Crystal record: Zr3S2Se4 (P3m1)

The starting structure is that of ZrSe2 (P-3m1), with 1/3 of the Se replaced by S in one ordered arrangement.

Method
We optimised the atoms and lattice with plane-wave r2SCAN+D3(BJ) in our DFT code, keeping the symmetry. For comparison we relaxed it with rVV10 (our DFT code), the machine-learned potential MACE-MPA-0+D3(BJ) and BEEF-vdW (VASP).

Computing times, on virtual CPUs of a shared AMD EPYC server
Method | k-points | One run
r2SCAN+D3(BJ) (our DFT code) | 8×8×2 | 60 s on 1 CPU
r2SCAN+D3(BJ) (VASP) | 8×8×2 | not given
r2SCAN+D3(BJ) (GPAW) | 8×8×2 | not given
rVV10 (our DFT code) | 8×8×2 | 47 s on 1 CPU
BEEF-vdW (VASP) | 8×8×2 | not given
SCAN (VASP) | 8×8×2 | not given
HSE06+D3(BJ) (our DFT code) | 3×3×1 | 33 s on 1 CPU
HSE06+D3(BJ) (VASP) | 5×5×1 | not given
M06-2X (VASP) | 5×5×1 | not given
MACE-MPA-0+D3(BJ) | n/a | under 1 s on 1 CPU
One run is the wall time to compute the 9-atom cell from scratch, at fixed geometry with those k-points, plus any analysis of its bands, orbitals and charges, which differs between methods. Semilocal runs correct the energies, forces and stresses of HSE06+D3(BJ) (our DFT code) for a coarse k-mesh, and a single run's time leaves them out.

The formation energy's elemental references include the S8 molecule. BEEF-vdW is a GGA with nonlocal correlation for dispersion forces, fitted with surface chemistry in mind.

Properties
Property | r2SCAN+D3(BJ) | rVV10 | MACE-MPA-0+D3(BJ) | BEEF-vdW
Formation energy (eV/atom) | −1.678 | −1.444 | −1.450 | −1.436
Bulk modulus (GPa) | n/a | 37 | 35 | n/a
Shear modulus (GPa) | n/a | 23 | 23 | n/a

Stability
At 0 K, rVV10 finds no imaginary vibration at the zone centre.

Structure
The crystal is trigonal (P3m1). Its primitive cell in extended XYZ format, in Å:
9
Lattice="1.8738 -3.2455 0 -3.7475 0 0 0 0 -18.1959" pbc="T T T"
S -1.874 -1.082 -16.757
S -1.874 -1.082 -4.559
Se 0 -2.164 -13.75
Se 0 -2.164 -7.545
Se -1.874 -1.082 -10.584
Se 0 -2.164 -1.547
Zr 0 0 -18.134
Zr 0 0 -12.166
Zr 0 0 -5.936